MgCo2Mn2O8 (Imm2)

The starting structure is Materials Project mp-2218976.

VASP relaxed the atoms and the lattice in PBE+U, with PBE PAW potentials (O, Mg, Mn_pv, Co), a 520 eV cutoff, Gaussian smearing of 0.05 eV, U = 3.9 eV on Mn d, U = 3.32 eV on Co d and 5×5×5 k-points along the computed cell's own vectors. r2SCAN was run once at that geometry, with no U, from the same starting spins. The spins are collinear and spin–orbit coupling is left out, so no moment has an orbital part. An atom's moment is the part within a sphere round it, so the atoms' moments needn't add up to the cell's. In a test, such moments on V to Ni lay typically 0.2 to 0.4 μB from measured ordered moments. In a test, a search of spin orders like the one below ended with antiparallel spins for three in four known antiferromagnets, and with parallel ones for seven in eight ferromagnets.

Computing times, on virtual CPUs of a shared Intel Xeon server
Method | k-points | Work | Runs | Total CPU time
PBE+U (VASP) | 5×5×5 | 1 cell of 13 atoms, relaxed | 22 | 19 h
r2SCAN (VASP) | 5×5×5 | 1 cell of 13 atoms, fixed geometry | 1 | 26 min
A total includes any relaxation, mostly from another method's geometry, and further runs for band edges, spin states, other properties or references, whose cells and meshes can differ.

The PBE+U formation energy is against the pure elements, each relaxed by the same method but with no U on Mn or Co. It includes the fitted corrections of Wang et al. (2021) that the Materials Project uses: −0.687 eV for each O, −1.668 eV for each Mn and −1.638 eV for each Co. In a test on known compounds, such values lay typically 0.05 eV per atom from measured enthalpies, and over 0.18 in one case of ten. It doesn't show whether the crystal is stable against other compounds.

Property | Method and value
Net spin moment of the 13-atom cell | PBE+U gives 6.00 μB, r2SCAN gives 6.00 μB
Formation energy | PBE+U gives −1.842 eV/atom
Volume | PBE+U gives 10.56 Å³ per atom

In PBE+U the state given has parallel spins, and a gap at the computed k-points. Its spins started with sizes of 5 μB on Mn and 0.6 μB on Co. The crystal was first relaxed from a start with parallel spins, and two other patterns of signs were then tried at that geometry. The first state is the one given. The nearest other had antiparallel spins that cancel, and lay within 1 meV per atom of Mn of it, above or below. So small a difference leaves the true order open. The same was done from high starting moments on Co, which ended 80 meV per atom higher, with up to 3.1 μB on Co. The relaxation kept the symmetry of the atoms and their starting spins. Any distortions of under 0.02 Å were then averaged out.

The crystal is orthorhombic (Imm2). Its 13-atom cell in POSCAR format:
MgCo2Mn2O8
1.0
-2.888 2.9185 4.0716
2.888 -2.9185 4.0716
2.888 2.9185 -4.0716
O Mg Mn Co
8 1 2 2
Direct
0.0547 0.7756 0.2791
0.4964 0.7756 0.7209
0.0506 0.3269 0.2763
0.0506 0.7743 0.7237
0.5257 0.3058 0.78
0.5257 0.7457 0.22
0.0872 0.3041 0.7831
0.521 0.3041 0.2169
0.9101 0.9101 0
0.7811 0.5358 0.2453
0.2905 0.5358 0.7547
0.2908 0.0442 0.7534
0.2908 0.5374 0.2466

Spin moments in μB, in the same order of atoms:
PBE+U: −0.02 −0.02 −0.05 −0.05 −0.12 −0.12 −0.07 −0.07 0.00 3.20 3.20 0.04 0.04
r2SCAN: 0.00 0.00 −0.01 −0.01 −0.04 −0.04 −0.02 −0.02 0.00 2.97 2.97 0.04 0.04